Monoclinic Ge2Hf3SiN8 from first principles

Ge2Hf3SiN8 was modelled from GeSi2N4 (P21/m; itself made from Si3N4 by substitution) by replacing 75% of the Si by Hf in an ordered pattern.

VASP relaxed the cell in PBEsol, with PBE PAW potentials (N, Si, Ge_d, Hf_pv), a 520 eV cutoff, Gaussian smearing of 0.02 eV. That geometry also served for LAK (VASP). A copy was also relaxed with the machine-learned potential PET-MAD-S 1.6+D3(BJ).

Computing times, on virtual CPUs of a shared server
Method | k-points | One run
PBEsol (VASP) | 4×8×4 | 3.8 min on 2 CPUs
LAK (VASP) | 4×8×4 | 8.9 min on 2 CPUs
PET-MAD-S 1.6+D3(BJ) | n/a | under 1 s on 1 CPU
One run is the wall time to compute the 14-atom cell from scratch, at fixed geometry with those k-points, plus any analysis of its bands, orbitals and charges, which differs between methods.

The crystal is monoclinic (Pm). Its primitive cell in extended XYZ format, in Å:
14
Lattice="8.1877 0 0.3101 0 3.2195 0 -3.8227 0 7.2651" pbc="T T T"
N 0.343 0.805 5.166
N 4.241 2.415 2.474
N -2.413 0.805 4.702
N -1.449 2.415 7.073
N 2.769 2.415 5.36
N 1.419 0.805 2.524
N 6.949 2.415 2.632
N 5.736 0.805 0.304
Hf 2.324 2.415 1.852
Hf 4.661 2.415 4.451
Hf -0.461 0.805 3.228
Si 1.954 0.805 5.802
Ge -1.18 0.805 6.155
Ge 5.662 2.415 1.304

Band gap (eV): PBEsol gives 1.88, LAK gives 2.63
Formation energy (eV/atom): PBEsol gives −0.979, PET-MAD-S 1.6+D3(BJ) gives −1.073
Volume per atom (Å³): PBEsol gives 13.95, PET-MAD-S 1.6+D3(BJ) gives 13.93
Bulk modulus (GPa): PET-MAD-S 1.6+D3(BJ) gives 156
Harmonic-mean electron mass (m_e): PBEsol gives 0.493, LAK gives 0.480

In PBEsol the gap is direct; the valence edge is mainly N p. In GPAW, PBEsol gives a formation energy of −0.884 eV/atom.

At 0 K, PET-MAD-S 1.6+D3(BJ) finds no imaginary vibration in a supercell of 56 atoms.